Relaxed structures: AgInTe2

Biaxial strain was applied to AgInTe2 in the (11-20) plane. Positive strain is tensile. Indices refer to the conventional cell of the ordered crystal (R3m). The atoms and the rest of the lattice relaxed, so that the only stress is the imposed one.

AgInTe2 (R3m), relaxed in PBE (Quantum ESPRESSO):
{"group": "R3m", "cell": {"a": 4.669, "c": 22.474}, "sites": [["Ag", "3a", 0, 0, 0.49], ["In", "3a", 0, 0, 0.0081], ["Te", "3a", 0, 0, 0.1312], ["Te", "3a", 0, 0, 0.6207]]}

AgInTe2 (R3m), -0.8% biaxial strain in the (11-20) plane, relaxed in PBE (Quantum ESPRESSO):
{"group": "Cm", "cell": {"a": 8.022, "b": 4.708, "c": 7.898, "beta": 109.79}, "sites": [["Ag", "2a", 0.4919, 0, 0.4686], ["In", "2a", 0.008, 0, 0.024], ["Te", "2a", 0.1191, 0.5, 0.8619], ["Te", "2a", 0.131, 0, 0.3955]]}

AgInTe2 (R3m), +0.8% biaxial strain in the (11-20) plane, relaxed in PBE (Quantum ESPRESSO):
{"group": "Cm", "cell": {"a": 8.152, "b": 4.631, "c": 8.025, "beta": 109.79}, "sites": [["Ag", "2a", 0.0122, 0.5, 0.5295], ["In", "2a", 0.4914, 0.5, 0.9748], ["Te", "2a", 0.3686, 0.5, 0.6077], ["Te", "2a", 0.3778, 0, 0.138]]}

AgInTe2 (R3m), +1.6% biaxial strain in the (11-20) plane, relaxed in PBE (Quantum ESPRESSO):
{"group": "Cm", "cell": {"a": 8.216, "b": 4.593, "c": 8.089, "beta": 109.79}, "sites": [["Ag", "2a", 0.0141, 0.5, 0.5286], ["In", "2a", 0.491, 0.5, 0.9744], ["Te", "2a", 0.3686, 0.5, 0.6092], ["Te", "2a", 0.3763, 0, 0.1378]]}

AgInTe2 (R3m), +1.6% biaxial strain in the (11-20) plane, other dimensions held, relaxed in PBE (Quantum ESPRESSO):
{"group": "Cm", "cell": {"a": 8.216, "b": 4.669, "c": 8.089, "beta": 109.79}, "sites": [["Ag", "2a", 0.0126, 0.5, 0.5311], ["In", "2a", 0.4912, 0.5, 0.9743], ["Te", "2a", 0.3688, 0.5, 0.6084], ["Te", "2a", 0.3774, 0, 0.1362]]}
